Relaxed structures: CoMgCr4O8

The amount of N in CoMgCr4O8 was varied, by putting it in place of one O atom (next to 1 Co and 3 Cr) in cells of 28 and 14 atoms. In each cell the atoms and the lattice relaxed.

CoMgCr4O8 (F-43m), spin-polarized, not the ground state, relaxed in PBEsol (Quantum ESPRESSO) (doubtful: the cells may be in different spin or electronic states, so their differences needn't come from the stated change):
{"group": "F-43m", "cell": {"a": 8.259}, "sites": [["Co", "4b", 0, 0, 0.5], ["Cr", "16e", 0.1252, 0.1252, 0.8748], ["Mg", "4c", 0.25, 0.25, 0.25], ["O", "16e", 0.113, 0.113, 0.113], ["O", "16e", 0.1354, 0.1354, 0.6354]]}

N substituting for O (next to 1 Co and 3 Cr) in CoMgCr4O8 (F-43m), 6.25% N, spin-polarized, not the ground state, relaxed in r2SCAN (VASP):
28
Lattice="2.9539 -1.7055 4.8064 2.9543 5.117 0 -5.9034 3.4083 4.8028" pbc="T T T"
Mg 0.001 0 0.002
O 0.021 1.857 0.659
O 1.356 4.17 0.659
Cr 1.463 2.566 1.828
O 0.003 3.41 2.859
O -1.594 0.92 2.953
O 1.601 0.92 2.976
O 2.958 3.271 2.976
Co -2.942 5.11 3.607
Co -0.006 0.004 3.668
Cr -2.967 1.713 4.183
Cr 2.969 1.697 4.21
Mg 0.002 3.41 4.81
O -1.624 2.491 5.442
O -0.015 5.277 5.442
O -4.298 2.481 5.458
O 1.62 2.476 5.451
N 0.014 -0.008 5.622
O -2.957 5.119 5.579
Cr -1.468 0.848 6.536
Cr 1.477 0.846 6.562
Cr -2.953 3.398 6.609
Cr 2.961 3.415 6.562
Cr -1.465 5.976 6.609
O -2.953 1.705 7.649
O -0.002 1.561 7.731
O 1.602 4.339 7.731
O -1.599 4.335 7.75

N substituting for O (next to 1 Co and 3 Cr) in CoMgCr4O8 (F-43m), 12.5% N, spin-polarized, not the ground state, relaxed in r2SCAN (VASP):
14
Lattice="-2.9538 5.1162 0 0 3.4108 4.7845 2.9538 5.1162 0" pbc="T T T"
Mg 0 10.232 0.005
O 0 1.864 0.64
O -1.339 4.184 0.64
O 1.339 4.184 0.64
N 0 6.822 0.83
Cr 0 5.115 1.754
Cr -1.478 7.675 1.754
Cr 1.478 7.675 1.754
O 0 3.411 2.846
O -1.363 6.034 2.941
O 1.363 6.034 2.941
O 0 8.396 2.941
Co 0 10.232 3.655
Cr 0 6.822 4.165
